Computed properties of Pb2Sn2STe3 (Pmmm)

The starting structure is that of PbSnTe2 (P4/mmm), with 1/4 of the Te replaced by S in one ordered arrangement.

How was it computed?
We optimised the atoms and lattice with plane-wave r2SCAN in VASP, keeping the symmetry. For comparison we relaxed it with PBEsol (GPAW) and the machine-learned potential PET-OMAD-S.

Computing times, on virtual CPUs of a shared Intel Xeon server
Method | k-points | One run
r2SCAN (VASP) | 9×6×5 | not given
r2SCAN (GPAW) | 9×6×5 | 5.7 min on 8 CPUs
PBEsol (GPAW) | 9×6×5 | 2.8 min on 4 CPUs
rSCAN (VASP) | 9×6×5 | not given
TASK (VASP) | 9×6×5 | not given
HSEsol (VASP) | 5×4×3 | not given
PET-OMAD-S | n/a | under 1 s on 1 CPU
One run is the wall time to compute the 8-atom cell from scratch, at fixed geometry with those k-points, plus any analysis of its bands, orbitals and charges, which differs between methods.

A machine-learned potential finds that this structure, once disturbed, distorts and gains at least 22 meV per atom. The formation energy's elemental references include the S8 molecule.

Where are the atoms?
data_Pb2Sn2STe3
_symmetry_space_group_name_H-M 'Pmmm'
_symmetry_Int_Tables_number 47
_cell_length_a 4.475
_cell_length_b 6.343
_cell_length_c 8.96
_cell_angle_alpha 90
_cell_angle_beta 90
_cell_angle_gamma 90
loop_
_atom_site_label
_atom_site_fract_x
_atom_site_fract_y
_atom_site_fract_z
S1 0 0.5 0.5
Sn1 0.5 0.5 0.2708
Te1 0 0.5 0
Te2 0.5 0 0.2513
Pb1 0 0 0
Pb2 0 0 0.5

Sn has 2 S at 3.04 and 4 Te at 3.18 to 3.30 Å.

What does the calculation predict?
Property | Method and value
Formation energy (eV/atom) | r2SCAN gives −0.368, PBEsol gives −0.317, PET-OMAD-S gives −0.330
Volume per atom (Å³) | r2SCAN gives 31.79, PBEsol gives 30.36, PET-OMAD-S gives 30.51
Bulk modulus (GPa) | PET-OMAD-S gives 46

It has no band gap in r2SCAN. TASK in the program VASP disagrees on the band gap, giving 0.37 eV.

What is known of its stability?
At 0 K, PET-OMAD-S finds it unstable, with imaginary vibration at the zone centre (down to 82i cm⁻¹).